Relaxed structures: RuSi

The crystal structure of RuSi was changed from P213 to wurtzite, zinc blende, CsCl type or NiAs type. The composition was held, and the atoms and the lattice relaxed within each structure's symmetry.

RuSi (P63/mmc), started as wurtzite, unstable to distortion according to a learned potential, relaxed in r2SCAN (VASP):
{"group": "P6_3/mmc", "cell": {"a": 4.039, "c": 4.746}, "sites": [["Ru", "2d", "1/3", "2/3", 0.75], ["Si", "2c", "1/3", "2/3", 0.25]]}

RuSi (F-43m), unstable to distortion according to a learned potential, relaxed in r2SCAN (VASP):
{"group": "F-43m", "cell": {"a": 5.285}, "sites": [["Ru", "4a", 0, 0, 0], ["Si", "4d", 0.25, 0.25, 0.75]]}

RuSi (F-43m), unstable to distortion according to a learned potential, relaxed in PBEsol (VASP):
{"group": "F-43m", "cell": {"a": 5.261}, "sites": [["Ru", "4a", 0, 0, 0], ["Si", "4d", 0.25, 0.25, 0.75]]}
